Relaxed structures: BiSbSe2Te

In BiSbSe2Te, every Bi atom was replaced by Sc or In. Each began in the structure of BiSbSe2Te, and the atoms and the lattice relaxed within its symmetry.

ScSbSe2Te (R3m), relaxed in PBE+D3(BJ) (VASP):
{"group": "R3m", "cell": {"a": 4.01, "c": 28.642}, "sites": [["Sb", "3a", 0, 0, 0.5969], ["Sc", "3a", 0, 0, 0.4047], ["Se", "3a", 0, 0, 0.2109], ["Se", "3a", 0, 0, 0.7823], ["Te", "3a", 0, 0, 0.0052]]}

InSbSe2Te (R3m), relaxed in PBE+D3(BJ) (VASP):
{"group": "R3m", "cell": {"a": 4.111, "c": 28.089}, "sites": [["In", "3a", 0, 0, 0.5941], ["Sb", "3a", 0, 0, 0.4038], ["Se", "3a", 0, 0, 0.2142], ["Se", "3a", 0, 0, 0.79], ["Te", "3a", 0, 0, 0.9979]]}

InSbSe2Te (R3m), held on the lattice of BiSbSe2Te, relaxed in PBE+D3(BJ) (VASP):
{"group": "R3m", "cell": {"a": 4.171, "c": 28.751}, "sites": [["In", "3a", 0, 0, 0.4045], ["Sb", "3a", 0, 0, 0.5977], ["Se", "3a", 0, 0, 0.2134], ["Se", "3a", 0, 0, 0.7826], ["Te", "3a", 0, 0, 0.0017]]}
